Relaxed structures: CaAg2Se4

Hydrostatic pressure was applied to CaAg2Se4. The atoms and the lattice relaxed at each pressure.

CaAg2Se4 (I41/a), relaxed in PBEsol (GPAW):
{"group": "I4_1/a", "origin": 2, "cell": {"a": 7.437, "c": 12.082}, "sites": [["Ag", "8d", 0, 0, 0.5], ["Ca", "4a", 0, 0.25, 0.125], ["Se", "16f", 0.1596, 0.051, 0.3192]]}

CaAg2Se4 (I41/a), at 1 GPa, relaxed in r2SCAN (VASP):
{"group": "I4_1/a", "origin": 2, "cell": {"a": 7.367, "c": 12.409}, "sites": [["Ag", "8d", 0, 0, 0.5], ["Ca", "4a", 0, 0.25, 0.125], ["Se", "16f", 0.1523, 0.0514, 0.3207]]}

CaAg2Se4 (I41/a), at 1 GPa, relaxed in PBEsol (GPAW):
{"group": "I4_1/a", "origin": 2, "cell": {"a": 7.256, "c": 12.305}, "sites": [["Ag", "8d", 0, 0, 0.5], ["Ca", "4a", 0, 0.25, 0.125], ["Se", "16f", 0.1507, 0.0542, 0.32]]}

CaAg2Se4 (I41/a), at 2 GPa, relaxed in r2SCAN (VASP):
{"group": "I4_1/a", "origin": 2, "cell": {"a": 7.264, "c": 12.479}, "sites": [["Ag", "8d", 0, 0, 0.5], ["Ca", "4a", 0, 0.25, 0.125], ["Se", "16f", 0.1482, 0.0534, 0.3209]]}

CaAg2Se4 (I41/a), at 2 GPa, relaxed in PBEsol (GPAW):
{"group": "I4_1/a", "origin": 2, "cell": {"a": 7.124, "c": 12.439}, "sites": [["Ag", "8d", 0, 0, 0.5], ["Ca", "4a", 0, 0.25, 0.125], ["Se", "16f", 0.1444, 0.0571, 0.3204]]}

CaAg2Se4 (I41/a), at 3 GPa, relaxed in r2SCAN (VASP):
{"group": "I4_1/a", "origin": 2, "cell": {"a": 7.18, "c": 12.52}, "sites": [["Ag", "8d", 0, 0, 0.5], ["Ca", "4a", 0, 0.25, 0.125], ["Se", "16f", 0.145, 0.0552, 0.321]]}

CaAg2Se4 (I41/a), at 3 GPa, relaxed in PBEsol (GPAW):
{"group": "I4_1/a", "origin": 2, "cell": {"a": 7.02, "c": 12.529}, "sites": [["Ag", "8d", 0, 0, 0.5], ["Ca", "4a", 0, 0.25, 0.125], ["Se", "16f", 0.1395, 0.0597, 0.3207]]}

CaAg2Se4 (I41/a), at 4 GPa, relaxed in r2SCAN (VASP):
{"group": "I4_1/a", "origin": 2, "cell": {"a": 6.671, "c": 13.899}, "sites": [["Ag", "8d", 0, 0, 0.5], ["Ca", "4a", 0, 0.25, 0.125], ["Se", "16f", 0.0903, 0.088, 0.3273]]}

CaAg2Se4 (I41/a), at 4 GPa, relaxed in PBEsol (GPAW):
{"group": "I4_1/a", "origin": 2, "cell": {"a": 6.571, "c": 13.74}, "sites": [["Ag", "8d", 0, 0, 0.5], ["Ca", "4a", 0, 0.25, 0.125], ["Se", "16f", 0.0914, 0.083, 0.3262]]}
